Relaxed structures: TbIr2Si2

Films of TbIr2Si2 with (100) faces were cut to different thicknesses. Each has the bulk's composition, and bare surfaces. The in-plane lattice was held at the bulk's, and all atoms relaxed.

TbIr2Si2 (P4/nmm), spin-polarized, relaxed in PBEsol:
{"group": "P4/nmm", "origin": 2, "cell": {"a": 4.088, "c": 9.767}, "sites": [["Ir", "2a", 0.25, 0.75, 0], ["Ir", "2c", 0.25, 0.25, 0.3714], ["Si", "2b", 0.25, 0.75, 0.5], ["Si", "2c", 0.25, 0.25, 0.1309], ["Tb", "2c", 0.25, 0.25, 0.7461]]}

TbIr2Si2 (P4/nmm), spin-polarized, relaxed in r2SCAN:
{"group": "P4/nmm", "origin": 2, "cell": {"a": 4.116, "c": 9.797}, "sites": [["Ir", "2a", 0.25, 0.75, 0], ["Ir", "2c", 0.25, 0.25, 0.3711], ["Si", "2b", 0.25, 0.75, 0.5], ["Si", "2c", 0.25, 0.25, 0.1301], ["Tb", "2c", 0.25, 0.25, 0.7447]]}

The (100) surface of TbIr2Si2 (P4/nmm), 6.1 Å film, spin-polarized, relaxed in PBEsol:
15
Lattice="4.0886 0 0 0 9.7668 0 0 0 17.0884" pbc="T T F"
Si 0 1.215 6.399
Ir 0 3.629 6.498
Si 2.044 4.822 6.503
Ir 2.044 0.108 6.64
Tb 0 7.376 6.648
Tb 2.044 2.445 8.544
Si 0 4.805 8.544
Ir 2.044 6.134 8.544
Si 2.044 8.514 8.544
Ir 0 9.707 8.544
Ir 2.044 0.108 10.449
Tb 0 7.376 10.44
Ir 0 3.629 10.591
Si 2.044 4.822 10.586
Si 0 1.215 10.689
